Cu2ZnPbO4 (C2/m)

Cu2ZnPbO4 was built from Cu2ZnSnO4 (C2/m; itself made from CuInO2 by substitution) by replacing Sn by Pb.

The geometry is from r2SCAN (our DFT code, 500 eV cutoff) under symmetry constraints. Single-point runs followed with LDA (VASP). Values from PBEsol (our DFT code) and the machine-learned potential PET-MAD-S 1.6 follow a separate relaxation.

Computing times, on virtual CPUs of a shared AMD EPYC server
Method | k-points | One run
r2SCAN (our DFT code) | 12×12×7 | 2.4 min on 1 CPU
PBEsol (our DFT code) | 12×12×7 | 75 s on 1 CPU
LDA (VASP) | 12×12×7 | not given
r2SCAN-L (VASP) | 12×12×7 | not given
PET-MAD-S 1.6 | n/a | under 1 s on 1 CPU
One run is the wall time to compute the 8-atom cell from scratch, at fixed geometry with those k-points, plus any analysis of its bands, orbitals and charges, which differs between methods.

The density of states is a broadened average over interpolated bands, and can be 20% or more from the value at the Fermi level itself.

data_Cu2ZnPbO4
_symmetry_space_group_name_H-M 'C2/m'
_symmetry_Int_Tables_number 12
_cell_length_a 11.715
_cell_length_b 3.311
_cell_length_c 5.556
_cell_angle_alpha 90
_cell_angle_beta 98.45
_cell_angle_gamma 90
loop_
_atom_site_label
_atom_site_fract_x
_atom_site_fract_y
_atom_site_fract_z
O1 0.0898 0 0.1867
O2 0.4031 0 0.2905
Cu1 0.246 0 0.2374
Zn1 0 0.5 0
Pb1 0 0 0.5

At 0 K, PBEsol finds no imaginary vibration at the zone centre.

Property | Method and value
Formation energy (eV/atom) | r2SCAN gives −0.940, PBEsol gives −0.830
Volume per atom (Å³) | r2SCAN gives 13.32, PBEsol gives 13.31, PET-MAD-S 1.6 gives 13.37
Bulk modulus (GPa) | PBEsol gives 114, PET-MAD-S 1.6 gives 121
Density of states at E_F (states/eV per atom) | r2SCAN gives 0.29, PBEsol gives 0.41, LDA gives 0.40
Shear modulus (GPa) | PBEsol gives 31, PET-MAD-S 1.6 gives 34
Debye temperature from elasticity (K) | PBEsol gives 294, PET-MAD-S 1.6 gives 309
Highest phonon at Γ (cm⁻¹) | PBEsol gives 636, PET-MAD-S 1.6 gives 630

It has no band gap in r2SCAN, and the states at the Fermi level are mainly Cu d.